Relaxed structures: InGa3

In InGa3, one In atom in 8 was replaced by Ge or Sn. All runs used one cell of 32 atoms, in which the atoms and the lattice relaxed.

Ge substituting for In in InGa3 (P4mm), 1 in 8, relaxed in PBEsol:
{"group": "I4mm", "cell": {"a": 12.399, "c": 8.139}, "sites": [["Ga", "8c", 0.1219, 0.1219, 0.2665], ["Ga", "8c", 0.1219, 0.1219, 0.7867], ["Ga", "8d", 0, 0.2476, 0.0261], ["Ga", "8d", 0, 0.2491, 0.5277], ["Ga", "16e", 0.1244, 0.375, 0.2769], ["Ge", "2a", 0, 0, 0.0265], ["In", "2a", 0, 0, 0.5265], ["In", "4b", 0, 0.5, 0.0269], ["In", "8c", 0.2464, 0.2464, 0.5268]]}

Ge substituting for In in InGa3 (P4mm), 1 in 8, relaxed in r2SCAN (doubtful: the cells may differ in a second way, such as a distortion that only some of them made, so their differences needn't come from the stated change):
{"group": "I4mm", "cell": {"a": 12.458, "c": 8.185}, "sites": [["Ga", "8c", 0.1215, 0.1215, 0.7342], ["Ga", "8c", 0.1216, 0.1216, 0.2125], ["Ga", "8d", 0, 0.2476, 0.9738], ["Ga", "8d", 0, 0.2497, 0.4724], ["Ga", "16e", 0.1244, 0.3748, 0.7232], ["Ge", "2a", 0, 0, 0.9734], ["In", "2a", 0, 0, 0.4736], ["In", "4b", 0, 0.5, 0.4731], ["In", "8c", 0.2464, 0.2464, 0.4733]]}

Ge substituting for In in InGa3 (P4mm), 1 in 8, relaxed in HSE06:
{"group": "I4mm", "cell": {"a": 12.561, "c": 8.257}, "sites": [["Ga", "8c", 0.1215, 0.1215, 0.7337], ["Ga", "8c", 0.1217, 0.1217, 0.2131], ["Ga", "8d", 0, 0.2472, 0.9735], ["Ga", "8d", 0, 0.2494, 0.473], ["Ga", "16e", 0.1244, 0.375, 0.7231], ["Ge", "2a", 0, 0, 0.9737], ["In", "2a", 0, 0, 0.4734], ["In", "4b", 0, 0.5, 0.473], ["In", "8c", 0.2466, 0.2466, 0.4732]]}

Sn substituting for In in InGa3 (P4mm), 1 in 8, relaxed in PBEsol:
{"group": "I4mm", "cell": {"a": 11.775, "c": 9.159}, "sites": [["Ga", "8c", 0.1249, 0.1249, 0.2256], ["Ga", "8c", 0.1255, 0.1255, 0.7202], ["Ga", "8d", 0, 0.2508, 0.4704], ["Ga", "8d", 0, 0.2512, 0.9783], ["Ga", "16e", 0.124, 0.3744, 0.7232], ["In", "2a", 0, 0, 0.474], ["In", "4b", 0, 0.5, 0.4727], ["In", "8c", 0.2488, 0.2488, 0.9726], ["Sn", "2a", 0, 0, 0.9702]]}

Sn substituting for In in InGa3 (P4mm), 1 in 8, relaxed in HSE06:
{"group": "I4mm", "cell": {"a": 11.932, "c": 9.291}, "sites": [["Ga", "8c", 0.125, 0.125, 0.279], ["Ga", "8c", 0.1251, 0.1251, 0.7756], ["Ga", "8d", 0, 0.2504, 0.5272], ["Ga", "8d", 0, 0.2515, 0.0217], ["Ga", "16e", 0.1241, 0.3742, 0.2771], ["In", "2a", 0, 0, 0.5268], ["In", "4b", 0, 0.5, 0.0282], ["In", "8c", 0.2491, 0.2491, 0.0283], ["Sn", "2a", 0, 0, 0.0295]]}
